Crystal record: Y2Cr2CoAl (C2/m)

Y2Cr2CoAl was built from Y2Fe3Al (R-3m) by replacing Fe by Cr, then replacing 33.3% of the Cr by Co in an ordered pattern.

PBEsol: plane-wave DFT (VASP), gave the structure
PET-OMat-S: machine-learned potential, relaxed for itself
r2SCAN: meta-GGA DFT (GPAW), at the PBEsol geometry
TASK: meta-GGA DFT (VASP), at the PBEsol geometry

Computing times, on virtual CPUs of a shared Intel Xeon server
Method | k-points | One run
PBEsol (VASP) | 8×8×8 | not given
r2SCAN (GPAW) | 8×8×8 | 3.6 min on 8 CPUs
TASK (VASP) | 8×8×8 | not given
PET-OMat-S | n/a | under 1 s on 1 CPU
PBEsol+DMFT (w2dynamics) | 8×8×8 | not given
One run is the wall time to compute the 6-atom cell from scratch, at fixed geometry with those k-points, plus any analysis of its bands, orbitals and charges, which differs between methods. DMFT's k-points and times are for primitive cells, which can have fewer atoms, and one run covers its bands and all the iterations of its loop.

The properties listed below are for a state with no moment on Co or Cr. Bulk Y2Cr2CoAl was computed without spin, since parallel spins gain little or nothing in it. At its relaxed geometry under PBEsol, an antiparallel start keeps its moments and ends about 5 meV per magnetic atom lower, which may be the k-mesh's error, so whether it is magnetic is left open. TASK is a meta-GGA for band gaps, whose exchange depends strongly on the kinetic energy density, with LDA correlation. The density of states is a broadened average over interpolated bands, and can be 20% or more from the value at the Fermi level itself.

The crystal is monoclinic (C2/m). Its primitive cell in POSCAR format:
Y2Cr2CoAl
1.0
2.4198 1.5265 4.4333
-2.4198 1.5265 4.4333
0 -3.0581 4.436
Al Co Cr Y
1 1 2 2
Direct
0 0 0
0 0 0.5
0.5 0 0
0 0.5 0
0.3808 0.3808 0.3827
0.6192 0.6192 0.6173

Property | Method and value
Formation energy (eV/atom) | PBEsol gives 0.030, PET-OMat-S gives −0.014
Volume per atom (Å³) | PBEsol gives 16.40, PET-OMat-S gives 17.91
Bulk modulus (GPa) | PET-OMat-S gives 68
Density of states within 0.4 eV of E_F (states/eV per atom) | PBEsol gives 1.23, r2SCAN gives 1.05, TASK gives 0.98

It has no band gap in PBEsol. Dynamical mean-field theory (PBEsol+DMFT in w2dynamics; U = 7.3 eV and J = 0.88 eV on Co d; U = 4.5 eV and J = 0.7 eV on Cr d) describes the paramagnet at 600 K. Such results depend on U and J. The paramagnet is a metal whose quasiparticles are damped, so its mass enhancement is rough. It has a mass enhancement of 1.9 and unscreened d moments of up to 1.2 μB.

At 0 K, PET-OMat-S finds it unstable, with imaginary vibration at the zone centre (down to 57i cm⁻¹). In PBEsol it is unstable against its elements.